Relaxed structures: Ba4CaSe5

Shear strain was applied to Ba4CaSe5 between [0001] and [1-100]. The strain is the decrease of the right angle between them, in hundredths of a radian. Indices refer to the conventional cell of the ordered crystal (R-3m). On the cubic axes of the simpler crystal in which Ca and Ba aren't told apart, [0001] is of the type <111> and [1-100] is of the type <211>. Only the atoms relaxed in the strained cells.

Ba4CaSe5 (R-3m), relaxed in PBEsol:
{"group": "R-3m", "cell": {"a": 4.533, "c": 55.645}, "sites": [["Ba", "6c", 0, 0, 0.2013], ["Ba", "6c", 0, 0, 0.396], ["Ca", "3a", 0, 0, 0], ["Se", "3b", 0, 0, 0.5], ["Se", "6c", 0, 0, 0.0973], ["Se", "6c", 0, 0, 0.3052]]}

Ba4CaSe5 (R-3m), +1.12% shear strain between [0001] and [1-100], relaxed in PBEsol:
{"group": "C2/m", "cell": {"a": 7.852, "b": 4.533, "c": 18.703, "beta": 97.4}, "sites": [["Ba", "4i", 0.1036, 0.5, 0.812], ["Ba", "4i", 0.2012, 0, 0.604], ["Ca", "2a", 0, 0, 0], ["Se", "2d", 0, 0.5, 0.5], ["Se", "4i", 0.0976, 0, 0.292], ["Se", "4i", 0.1953, 0.5, 0.0843]]}

Ba4CaSe5 (R-3m), +1.12% shear strain between [0001] and [1-100], relaxed in r2SCAN:
{"group": "C2/m", "cell": {"a": 7.962, "b": 4.597, "c": 18.986, "beta": 97.39}, "sites": [["Ba", "4i", 0.1036, 0.5, 0.8118], ["Ba", "4i", 0.2012, 0, 0.6039], ["Ca", "2a", 0, 0, 0], ["Se", "2d", 0, 0.5, 0.5], ["Se", "4i", 0.0976, 0, 0.2922], ["Se", "4i", 0.1953, 0.5, 0.0843]]}

Ba4CaSe5 (R-3m), +2.25% shear strain between [0001] and [1-100], relaxed in PBEsol:
{"group": "C2/m", "cell": {"a": 7.852, "b": 4.533, "c": 18.675, "beta": 96.77}, "sites": [["Ba", "4i", 0.1032, 0.5, 0.812], ["Ba", "4i", 0.201, 0, 0.604], ["Ca", "2a", 0, 0, 0], ["Se", "2d", 0, 0.5, 0.5], ["Se", "4i", 0.0979, 0, 0.292], ["Se", "4i", 0.1959, 0.5, 0.0843]]}

Ba4CaSe5 (R-3m), +2.25% shear strain between [0001] and [1-100], relaxed in r2SCAN:
{"group": "C2/m", "cell": {"a": 7.963, "b": 4.597, "c": 18.957, "beta": 96.76}, "sites": [["Ba", "4i", 0.1031, 0.5, 0.8118], ["Ba", "4i", 0.201, 0, 0.6039], ["Ca", "2a", 0, 0, 0], ["Se", "2d", 0, 0.5, 0.5], ["Se", "4i", 0.0979, 0, 0.2922], ["Se", "4i", 0.1959, 0.5, 0.0843]]}

Ba4CaSe5 (R-3m), +3.38% shear strain between [0001] and [1-100], relaxed in PBEsol:
{"group": "C2/m", "cell": {"a": 7.853, "b": 4.533, "c": 18.647, "beta": 96.13}, "sites": [["Ba", "4i", 0.1027, 0.5, 0.812], ["Ba", "4i", 0.2009, 0, 0.604], ["Ca", "2a", 0, 0, 0], ["Se", "2d", 0, 0.5, 0.5], ["Se", "4i", 0.0982, 0, 0.292], ["Se", "4i", 0.1966, 0.5, 0.0843]]}

Ba4CaSe5 (R-3m), +3.38% shear strain between [0001] and [1-100], relaxed in r2SCAN:
{"group": "C2/m", "cell": {"a": 7.963, "b": 4.597, "c": 18.929, "beta": 96.12}, "sites": [["Ba", "4i", 0.1027, 0.5, 0.8118], ["Ba", "4i", 0.2009, 0, 0.6039], ["Ca", "2a", 0, 0, 0], ["Se", "2d", 0, 0.5, 0.5], ["Se", "4i", 0.0982, 0, 0.2922], ["Se", "4i", 0.1966, 0.5, 0.0843]]}
